Relaxed structures: Ga2AlAsSb2

In Ga2AlAsSb2, every Al atom was replaced by B or In. Each began in the structure of Ga2AlAsSb2, and the atoms and the lattice relaxed within its symmetry.

Ga2InAsSb2 (I-4m2), relaxed in PBEsol (Quantum ESPRESSO):
{"group": "I-4m2", "cell": {"a": 5.501, "c": 9.05}, "sites": [["As", "2a", 0, 0, 0], ["Ga", "4f", 0, 0.5, 0.0827], ["In", "2d", 0, 0.5, 0.75], ["Sb", "4e", 0, 0, 0.332]]}
